Relaxed structures: Ti4Nb3N7

One point defect at a time was put into Ti4Nb3N7: N vacancy (site 1 of 4); N vacancy (site 2 of 4); Nb vacancy (site 2 of 2). The perfect cell has 42 atoms. Its lattice was held, and the atoms relaxed.

A neutral N vacancy (site 1 of 4) in Ti4Nb3N7 (C2/m), 42-atom cell, relaxed in r2SCAN:
{"group": "C2/m", "cell": {"a": 10.099, "b": 9.078, "c": 9.229, "beta": 95.11}, "sites": [["N", "4h", 0, 0.3359, 0.5], ["N", "4i", 0.0724, 0.5, 0.7809], ["N", "4i", 0.1491, 0, 0.0721], ["N", "4i", 0.2058, 0.5, 0.3431], ["N", "8j", 0.0714, 0.1668, 0.7856], ["N", "8j", 0.1505, 0.3332, 0.0748], ["N", "8j", 0.2095, 0.1699, 0.3467], ["Nb", "2b", 0, 0.5, 0], ["Nb", "4g", 0, 0.1689, 0], ["Nb", "4i", 0.1547, 0.5, 0.5658], ["Nb", "8j", 0.143, 0.1603, 0.5695], ["Ti", "4i", 0.0694, 0, 0.2794], ["Ti", "4i", 0.2124, 0, 0.8531], ["Ti", "8j", 0.0705, 0.3322, 0.2807], ["Ti", "8j", 0.2106, 0.3347, 0.8583]]}

A neutral N vacancy (site 1 of 4) in Ti4Nb3N7 (C2/m), 42-atom cell, relaxed in PBEsol:
{"group": "C2/m", "cell": {"a": 10.046, "b": 9.034, "c": 9.135, "beta": 95.27}, "sites": [["N", "4h", 0, 0.3332, 0.5], ["N", "4i", 0.0722, 0.5, 0.7823], ["N", "4i", 0.15, 0, 0.0725], ["N", "4i", 0.2072, 0.5, 0.3449], ["N", "8j", 0.071, 0.1668, 0.7847], ["N", "8j", 0.1498, 0.3331, 0.0738], ["N", "8j", 0.207, 0.1671, 0.3475], ["Nb", "2b", 0, 0.5, 0], ["Nb", "4g", 0, 0.1674, 0], ["Nb", "4i", 0.1499, 0.5, 0.5676], ["Nb", "8j", 0.1479, 0.1665, 0.5727], ["Ti", "4i", 0.071, 0, 0.2754], ["Ti", "4i", 0.2123, 0, 0.8547], ["Ti", "8j", 0.0708, 0.3339, 0.282], ["Ti", "8j", 0.2115, 0.3334, 0.8573]]}

A neutral N vacancy (site 2 of 4) in Ti4Nb3N7 (C2/m), 42-atom cell, relaxed in r2SCAN:
41
Lattice="-5.0497 -4.5392 -0.0264 -5.0497 4.5392 -0.0264 0.8705 0 -9.188" pbc="T T T"
Nb -4.173 -2.983 -9.195
Nb -4.173 2.983 -9.195
N -7.801 0 -8.552
N -2.728 -1.494 -8.494
N -2.728 1.494 -8.494
Ti -6.399 -1.497 -7.937
Ti -1.382 0 -7.948
Ti -6.399 1.497 -7.937
N -5.115 -3.041 -7.229
N -5.075 0 -7.208
N -5.115 3.041 -7.229
Ti -8.773 0 -6.662
Ti -3.759 -1.57 -6.627
Ti -3.759 1.57 -6.627
N -7.443 -1.524 -6.098
N -7.443 1.524 -6.098
Nb -6.054 -3.04 -5.264
Nb -6.132 0 -5.262
Nb -6.054 3.04 -5.264
N -4.625 -1.502 -4.624
N -9.625 0 -4.63
N -4.625 1.502 -4.624
Nb -3.117 -2.996 -3.993
Nb -3.169 0 -4.012
Nb -3.117 2.996 -3.993
N -1.791 -1.519 -3.163
N -6.835 0 -3.186
N -1.791 1.519 -3.163
Ti -0.526 0 -2.679
Ti -5.503 -1.497 -2.556
Ti -5.503 1.497 -2.556
N -4.131 -3.037 -2.013
N -4.1 0 -2.021
N -4.131 3.037 -2.013
Ti -2.788 -1.485 -1.292
Ti -7.86 0 -1.347
Ti -2.788 1.485 -1.292
N -6.519 -1.512 -0.72
N -1.396 0 -0.677
N -6.519 1.512 -0.72
Nb -5.062 0 -0.04

A neutral N vacancy (site 2 of 4) in Ti4Nb3N7 (C2/m), 42-atom cell, relaxed in PBEsol:
41
Lattice="-5.0229 -4.517 -0.0204 -5.0229 4.517 -0.0204 0.8764 0 -9.093" pbc="T T T"
Nb -4.136 -2.984 -9.097
Nb -4.159 0 -9.105
Nb -4.136 2.984 -9.097
N -7.743 0 -8.45
N -2.706 -1.489 -8.408
N -2.706 1.489 -8.408
Ti -1.361 0 -7.877
Ti -6.378 -1.492 -7.83
Ti -6.378 1.492 -7.83
N -5.081 -3.03 -7.152
N -5.081 3.03 -7.152
N -5.038 0 -7.135
Ti -3.74 -1.57 -6.559
Ti -8.723 0 -6.568
Ti -3.74 1.57 -6.559
N -7.401 -1.522 -5.997
N -7.401 1.522 -5.997
Nb -5.986 -3.001 -5.196
Nb -6.06 0 -5.236
Nb -5.986 3.001 -5.196
N -4.584 -1.485 -4.58
N -9.581 0 -4.577
N -4.584 1.485 -4.58
Nb -3.129 -2.99 -3.927
Nb -3.176 0 -3.901
Nb -3.129 2.99 -3.927
N -6.794 0 -3.177
N -1.783 -1.513 -3.147
N -1.783 1.513 -3.147
Ti -5.471 -1.499 -2.562
Ti -0.511 0 -2.634
Ti -5.471 1.499 -2.562
N -4.11 -3.02 -1.981
N -4.097 0 -1.965
N -4.11 3.02 -1.981
Ti -2.758 -1.492 -1.288
Ti -7.799 0 -1.33
Ti -2.758 1.492 -1.288
N -6.467 -1.504 -0.704
N -1.392 0 -0.676
N -6.467 1.504 -0.704

A neutral Nb vacancy (site 2 of 2) in Ti4Nb3N7 (C2/m), 42-atom cell, relaxed in r2SCAN:
{"group": "C2/m", "cell": {"a": 10.099, "b": 9.078, "c": 9.229, "beta": 95.11}, "sites": [["N", "2c", 0, 0, 0.5], ["N", "4h", 0, 0.3337, 0.5], ["N", "4i", 0.071, 0.5, 0.7807], ["N", "4i", 0.1447, 0, 0.0725], ["N", "4i", 0.2085, 0.5, 0.3395], ["N", "8j", 0.0737, 0.1654, 0.784], ["N", "8j", 0.1495, 0.3317, 0.0716], ["N", "8j", 0.2065, 0.1684, 0.3386], ["Nb", "4g", 0, 0.1773, 0], ["Nb", "4i", 0.1538, 0.5, 0.5649], ["Nb", "8j", 0.1532, 0.1691, 0.5663], ["Ti", "4i", 0.0741, 0, 0.2819], ["Ti", "4i", 0.2231, 0, 0.8655], ["Ti", "8j", 0.0691, 0.3376, 0.2681], ["Ti", "8j", 0.2041, 0.3401, 0.8615]]}

A neutral Nb vacancy (site 2 of 2) in Ti4Nb3N7 (C2/m), 42-atom cell, relaxed in PBEsol:
{"group": "C2/m", "cell": {"a": 10.046, "b": 9.034, "c": 9.135, "beta": 95.27}, "sites": [["N", "2c", 0, 0, 0.5], ["N", "4h", 0, 0.3343, 0.5], ["N", "4i", 0.0699, 0.5, 0.7817], ["N", "4i", 0.1463, 0, 0.073], ["N", "4i", 0.209, 0.5, 0.342], ["N", "8j", 0.0731, 0.1654, 0.7845], ["N", "8j", 0.1487, 0.3316, 0.0715], ["N", "8j", 0.2074, 0.1687, 0.3421], ["Nb", "4g", 0, 0.1739, 0], ["Nb", "4i", 0.1515, 0.5, 0.5666], ["Nb", "8j", 0.1498, 0.1681, 0.5689], ["Ti", "4i", 0.0744, 0, 0.2836], ["Ti", "4i", 0.2232, 0, 0.865], ["Ti", "8j", 0.0698, 0.3377, 0.2706], ["Ti", "8j", 0.206, 0.3399, 0.8604]]}
